Orthorhombic Fe3Co6InAl2 from first principles

The starting structure is that of Co2FeAl (Fm-3m), with 1/3 of the Al replaced by In in one ordered arrangement.

Structure relaxed by PBEsol in the program VASP. Relaxed separately: the machine-learned potential MACE-MPA-0.

Computing times, on virtual CPUs of a shared server
Method | k-points | One run
PBEsol (VASP) | 8×8×8 | 3.4 min on 12 CPUs
MACE-MPA-0 | n/a | under 1 s on 1 CPU
One run is the wall time to compute the 12-atom cell from scratch, at fixed geometry with those k-points, plus any analysis of its bands, orbitals and charges, which differs between methods.

The density of states is a broadened average over interpolated bands, and can be 20% or more from the value at the Fermi level itself. The spins were started parallel, and another order may lie lower. The k-mesh alone can make changes of about 3% in the density of states, so its trend here is hardly resolved. A review of the runs doubts the density of states, as the average over energy may be centred away from the program's own Fermi level. A review of the runs doubts the density of states, as the average over energy may be far from the value at the Fermi level itself, and can even change the other way.

The crystal is orthorhombic (Immm). Its primitive cell in fractional coordinates:
a, b, c = 4.028, 5.747, 6.991 Å; α, β, γ = 114.27°, 106.74°, 90°
Al 0.332 0.332 0.664
Al 0.668 0.668 0.336
Fe 0.6673 0.1673 0.3347
Fe 0 0.5 0
Fe 0.3327 0.8327 0.6653
Co 0.8287 0.5709 0.6574
Co 0.5 0.7333 0
Co 0.1713 0.9135 0.3426
Co 0.8287 0.0865 0.6574
Co 0.5 0.2667 0
Co 0.1713 0.4291 0.3426
In 0 0 0

Property | PBEsol | MACE-MPA-0
Formation energy (eV/atom) | −0.205 | −0.195
Spin moment per atom (μB) | 1.25 | n/a
Volume per atom (Å³) | 11.67 | 12.22
Bulk modulus (GPa) | n/a | 202
Density of states within 0.4 eV of E_F (states/eV per atom) | 0.51 | n/a

It has no band gap in PBEsol, and the states at the Fermi level are mainly Co d and Fe d.

At 0 K, MACE-MPA-0 finds no imaginary vibration in a supercell of 48 atoms.